Relaxed structures: GeC

Hydrostatic pressure was applied to GeC. The atoms and the lattice relaxed at each pressure.

GeC (P63mc), relaxed in TPSS (VASP):
{"group": "P6_3mc", "cell": {"a": 3.219, "c": 5.297}, "sites": [["C", "2b", "1/3", "2/3", 0.5626], ["Ge", "2b", "1/3", "2/3", 0.9374]]}

GeC (P63mc), at 1.5 GPa, relaxed in PBEsol (GPAW):
{"group": "P6_3mc", "cell": {"a": 3.22, "c": 5.298}, "sites": [["C", "2b", "1/3", "2/3", 0.5627], ["Ge", "2b", "1/3", "2/3", 0.9373]]}

GeC (P63mc), at 1.5 GPa, relaxed in TPSS (VASP):
{"group": "P6_3mc", "cell": {"a": 3.211, "c": 5.283}, "sites": [["C", "2b", "1/3", "2/3", 0.5626], ["Ge", "2b", "1/3", "2/3", 0.9374]]}

GeC (P63mc), at 3 GPa, relaxed in PBEsol (GPAW):
{"group": "P6_3mc", "cell": {"a": 3.212, "c": 5.285}, "sites": [["C", "2b", "1/3", "2/3", 0.5627], ["Ge", "2b", "1/3", "2/3", 0.9373]]}

GeC (P63mc), at 3 GPa, relaxed in TPSS (VASP):
{"group": "P6_3mc", "cell": {"a": 3.202, "c": 5.27}, "sites": [["C", "2b", "1/3", "2/3", 0.5626], ["Ge", "2b", "1/3", "2/3", 0.9374]]}

GeC (P63mc), at 4.5 GPa, relaxed in PBEsol (GPAW):
{"group": "P6_3mc", "cell": {"a": 3.204, "c": 5.272}, "sites": [["C", "2b", "1/3", "2/3", 0.5627], ["Ge", "2b", "1/3", "2/3", 0.9373]]}

GeC (P63mc), at 4.5 GPa, relaxed in TPSS (VASP):
{"group": "P6_3mc", "cell": {"a": 3.194, "c": 5.257}, "sites": [["C", "2b", "1/3", "2/3", 0.5627], ["Ge", "2b", "1/3", "2/3", 0.9373]]}
